Relaxed structures: Pt3Te4

The amount of Pd in Pt3Te4 was varied, by putting it in place of one Pt atom (next to 6 Te) in cells of 28 and 14 atoms. In each cell the atoms and the lattice relaxed.

Pt3Te4 (R-3m), relaxed in rVV10 (Quantum ESPRESSO):
{"group": "R-3m", "cell": {"a": 4.091, "c": 36.593}, "sites": [["Pt", "3b", 0, 0, 0.5], ["Pt", "6c", 0, 0, 0.3534], ["Te", "6c", 0, 0, 0.0548], ["Te", "6c", 0, 0, 0.2055]]}

Pd substituting for Pt (next to 6 Te) in Pt3Te4 (R-3m), 8.33% Pd, relaxed in r2SCAN+D3(BJ) (our DFT code):
{"group": "R-3m", "cell": {"a": 7.986, "c": 35.791}, "sites": [["Pd", "3b", 0, 0, 0.5], ["Pt", "6c", 0, 0, 0.3538], ["Pt", "9d", 0, 0.5, 0.5], ["Pt", "18h", 0, 0.5, 0.3538], ["Te", "6c", 0, 0, 0.0546], ["Te", "6c", 0, 0, 0.2052], ["Te", "18h", 0.0001, 0.5, 0.9456], ["Te", "18h", 0.0011, 0.5005, 0.7947]]}

Pd substituting for Pt (next to 6 Te) in Pt3Te4 (R-3m), 8.33% Pd, relaxed in rVV10 (Quantum ESPRESSO):
{"group": "R-3m", "cell": {"a": 8.179, "c": 36.568}, "sites": [["Pd", "3a", 0, 0, 0], ["Pt", "6c", 0, 0, 0.1465], ["Pt", "9e", 0, 0.5, 0], ["Pt", "18h", 0.0001, 0.5001, 0.8533], ["Te", "6c", 0, 0, 0.2945], ["Te", "6c", 0, 0, 0.445], ["Te", "18h", 0.0001, 0.5, 0.4451], ["Te", "18h", 0.0012, 0.5006, 0.2944]]}

Pd substituting for Pt (next to 6 Te) in Pt3Te4 (R-3m), 16.7% Pd, relaxed in r2SCAN+D3(BJ) (our DFT code):
14
Lattice="-3.9928 0 0 1.9964 -3.4579 0 0 2.3052 23.8258" pbc="T T T"
Pt -1.996 -1.153 0.759
Te 0 0 1.984
Te 0 -2.305 4.574
Pd -1.996 -1.153 5.956
Te 0 0 7.339
Te 0 -2.305 9.929
Pt -1.996 -1.153 11.154
Pt 0 0 12.616
Te -1.996 1.153 13.83
Te -1.996 -1.153 16.489
Pt 0 0 17.869
Te -1.996 1.153 19.25
Te -1.996 -1.153 21.909
Pt 0 0 23.123

Pd substituting for Pt (next to 6 Te) in Pt3Te4 (R-3m), 16.7% Pd, relaxed in rVV10 (Quantum ESPRESSO):
14
Lattice="-4.0902 0 0 2.0451 -3.5422 0 0 2.3615 24.3619" pbc="T T T"
Pt -2.045 -1.181 0.751
Te 0 0 2.035
Te 0 -2.361 4.666
Pd -2.045 -1.181 6.09
Te 0 0 7.515
Te 0 -2.361 10.146
Pt -2.045 -1.181 11.43
Pt 0 0 12.895
Te -2.045 1.181 14.165
Te -2.045 -1.181 16.851
Pt 0 0 18.271
Te -2.045 1.181 19.692
Te -2.045 -1.181 22.378
Pt 0 0 23.648
